Relaxed structures: Ca2SnGeSe4

In Ca2SnGeSe4, every Se atom was replaced by S or Te. Each began in the structure of Ca2SnGeSe4, and the atoms and the lattice relaxed within its symmetry.

Ca2SnGeSe4 (P2/m), relaxed in HSE06 (our DFT code):
{"group": "P2/m", "cell": {"a": 7.239, "b": 4.175, "c": 7.277, "beta": 109.33}, "sites": [["Ca", "1a", 0, 0, 0], ["Ca", "1e", 0.5, 0.5, 0], ["Ge", "1g", 0.5, 0, 0.5], ["Se", "2m", 0.2586, 0, 0.7511], ["Se", "2n", 0.2599, 0.5, 0.2554], ["Sn", "1f", 0, 0.5, 0.5]]}

Ca2SnGeSe4 (P2/m), relaxed in MS1 (VASP):
{"group": "P2/m", "cell": {"a": 7.276, "b": 4.192, "c": 7.295, "beta": 109.27}, "sites": [["Ca", "1a", 0, 0, 0], ["Ca", "1e", 0.5, 0.5, 0], ["Ge", "1g", 0.5, 0, 0.5], ["Se", "2m", 0.258, 0, 0.75], ["Se", "2n", 0.26, 0.5, 0.2563], ["Sn", "1f", 0, 0.5, 0.5]]}

Ca2SnGeSe4 (P2/m), relaxed in B3LYP (our DFT code):
{"group": "P2/m", "cell": {"a": 7.363, "b": 4.247, "c": 7.385, "beta": 109.38}, "sites": [["Ca", "1a", 0, 0, 0], ["Ca", "1e", 0.5, 0.5, 0], ["Ge", "1g", 0.5, 0, 0.5], ["Se", "2m", 0.2586, 0, 0.7543], ["Se", "2n", 0.2577, 0.5, 0.2517], ["Sn", "1f", 0, 0.5, 0.5]]}

Ca2SnGeS4 (P2/m), unstable to distortion according to a learned potential, relaxed in PBEsol (our DFT code):
{"group": "P2/m", "cell": {"a": 6.882, "b": 3.967, "c": 6.93, "beta": 109.27}, "sites": [["Ca", "1a", 0, 0, 0], ["Ca", "1e", 0.5, 0.5, 0], ["Ge", "1g", 0.5, 0, 0.5], ["S", "2m", 0.2599, 0, 0.7542], ["S", "2n", 0.2592, 0.5, 0.2526], ["Sn", "1f", 0, 0.5, 0.5]]}

Ca2SnGeS4 (P2/m), unstable to distortion according to a learned potential, relaxed in r2SCAN (our DFT code):
{"group": "P2/m", "cell": {"a": 6.963, "b": 4.015, "c": 6.998, "beta": 109.32}, "sites": [["Ca", "1a", 0, 0, 0], ["Ca", "1e", 0.5, 0.5, 0], ["Ge", "1g", 0.5, 0, 0.5], ["S", "2m", 0.2592, 0, 0.7546], ["S", "2n", 0.2582, 0.5, 0.2518], ["Sn", "1f", 0, 0.5, 0.5]]}

Ca2SnGeS4 (P2/m), unstable to distortion according to a learned potential, relaxed in MS1 (VASP):
{"group": "P2/m", "cell": {"a": 7.005, "b": 4.053, "c": 7.014, "beta": 109.54}, "sites": [["Ca", "1a", 0, 0, 0], ["Ca", "1e", 0.5, 0.5, 0], ["Ge", "1g", 0.5, 0, 0.5], ["S", "2m", 0.259, 0, 0.7533], ["S", "2n", 0.2586, 0.5, 0.2527], ["Sn", "1f", 0, 0.5, 0.5]]}

Ca2SnGeS4 (P2/m), unstable to distortion according to a learned potential, relaxed in B3LYP (our DFT code):
{"group": "P2/m", "cell": {"a": 7.073, "b": 4.08, "c": 7.093, "beta": 109.38}, "sites": [["Ca", "1a", 0, 0, 0], ["Ca", "1e", 0.5, 0.5, 0], ["Ge", "1g", 0.5, 0, 0.5], ["S", "2m", 0.2593, 0, 0.7566], ["S", "2n", 0.2568, 0.5, 0.2493], ["Sn", "1f", 0, 0.5, 0.5]]}

Ca2SnGeS4 (P2/m), unstable to distortion according to a learned potential, relaxed in LDA (CP2K):
{"group": "P2/m", "cell": {"a": 6.828, "b": 3.938, "c": 6.877, "beta": 109.28}, "sites": [["Ca", "1a", 0, 0, 0], ["Ca", "1e", 0.5, 0.5, 0], ["Ge", "1g", 0.5, 0, 0.5], ["S", "2m", 0.2597, 0, 0.7539], ["S", "2n", 0.2591, 0.5, 0.2527], ["Sn", "1f", 0, 0.5, 0.5]]}

Ca2SnGeTe4 (P2/m), relaxed in MS1 (VASP):
{"group": "P2/m", "cell": {"a": 7.735, "b": 4.456, "c": 7.771, "beta": 109.23}, "sites": [["Ca", "1a", 0, 0, 0], ["Ca", "1e", 0.5, 0.5, 0], ["Ge", "1g", 0.5, 0, 0.5], ["Sn", "1f", 0, 0.5, 0.5], ["Te", "2m", 0.256, 0, 0.742], ["Te", "2n", 0.2633, 0.5, 0.2646]]}

Ca2SnGeTe4 (P2/m), relaxed in B3LYP (our DFT code):
{"group": "P2/m", "cell": {"a": 7.862, "b": 4.535, "c": 7.887, "beta": 109.37}, "sites": [["Ca", "1a", 0, 0, 0], ["Ca", "1e", 0.5, 0.5, 0], ["Ge", "1g", 0.5, 0, 0.5], ["Sn", "1f", 0, 0.5, 0.5], ["Te", "2m", 0.2569, 0, 0.749], ["Te", "2n", 0.2596, 0.5, 0.2569]]}

Ca2SnGeTe4 (P2/m), relaxed in LDA (CP2K):
{"group": "P2/m", "cell": {"a": 7.552, "b": 4.355, "c": 7.623, "beta": 109.24}, "sites": [["Ca", "1a", 0, 0, 0], ["Ca", "1e", 0.5, 0.5, 0], ["Ge", "1g", 0.5, 0, 0.5], ["Sn", "1f", 0, 0.5, 0.5], ["Te", "2m", 0.2569, 0, 0.7465], ["Te", "2n", 0.2611, 0.5, 0.2597]]}

Ca2SnGeS4 (P2/m), held on the lattice of Ca2SnGeSe4, relaxed in HSE06 (our DFT code):
{"group": "P2/m", "cell": {"a": 7.239, "b": 4.175, "c": 7.277, "beta": 109.33}, "sites": [["Ca", "1a", 0, 0, 0], ["Ca", "1e", 0.5, 0.5, 0], ["Ge", "1g", 0.5, 0, 0.5], ["S", "2m", 0.2584, 0, 0.7536], ["S", "2n", 0.258, 0.5, 0.2524], ["Sn", "1f", 0, 0.5, 0.5]]}

Ca2SnGeS4 (P2/m), held on the lattice of Ca2SnGeSe4, relaxed in PBEsol (our DFT code):
{"group": "P2/m", "cell": {"a": 7.15, "b": 4.123, "c": 7.208, "beta": 109.27}, "sites": [["Ca", "1a", 0, 0, 0], ["Ca", "1e", 0.5, 0.5, 0], ["Ge", "1g", 0.5, 0, 0.5], ["S", "2m", 0.2589, 0, 0.7539], ["S", "2n", 0.2585, 0.5, 0.2526], ["Sn", "1f", 0, 0.5, 0.5]]}

Ca2SnGeS4 (P2/m), held on the lattice of Ca2SnGeSe4, relaxed in r2SCAN (our DFT code):
{"group": "P2/m", "cell": {"a": 7.236, "b": 4.174, "c": 7.278, "beta": 109.32}, "sites": [["Ca", "1a", 0, 0, 0], ["Ca", "1e", 0.5, 0.5, 0], ["Ge", "1g", 0.5, 0, 0.5], ["S", "2m", 0.2584, 0, 0.7548], ["S", "2n", 0.2573, 0.5, 0.2512], ["Sn", "1f", 0, 0.5, 0.5]]}

Ca2SnGeS4 (P2/m), held on the lattice of Ca2SnGeSe4, relaxed in MS1 (VASP):
{"group": "P2/m", "cell": {"a": 7.276, "b": 4.192, "c": 7.295, "beta": 109.27}, "sites": [["Ca", "1a", 0, 0, 0], ["Ca", "1e", 0.5, 0.5, 0], ["Ge", "1g", 0.5, 0, 0.5], ["S", "2m", 0.2583, 0, 0.7538], ["S", "2n", 0.2575, 0.5, 0.252], ["Sn", "1f", 0, 0.5, 0.5]]}

Ca2SnGeS4 (P2/m), held on the lattice of Ca2SnGeSe4, relaxed in B3LYP (our DFT code):
{"group": "P2/m", "cell": {"a": 7.363, "b": 4.247, "c": 7.383, "beta": 109.39}, "sites": [["Ca", "1a", 0, 0, 0], ["Ca", "1e", 0.5, 0.5, 0], ["Ge", "1g", 0.5, 0, 0.5], ["S", "2m", 0.2584, 0, 0.7567], ["S", "2n", 0.2559, 0.5, 0.2488], ["Sn", "1f", 0, 0.5, 0.5]]}

Ca2SnGeS4 (P2/m), held on the lattice of Ca2SnGeSe4, relaxed in LDA (CP2K):
{"group": "P2/m", "cell": {"a": 7.092, "b": 4.091, "c": 7.149, "beta": 109.28}, "sites": [["Ca", "1a", 0, 0, 0], ["Ca", "1e", 0.5, 0.5, 0], ["Ge", "1g", 0.5, 0, 0.5], ["S", "2m", 0.259, 0, 0.7541], ["S", "2n", 0.2583, 0.5, 0.2522], ["Sn", "1f", 0, 0.5, 0.5]]}
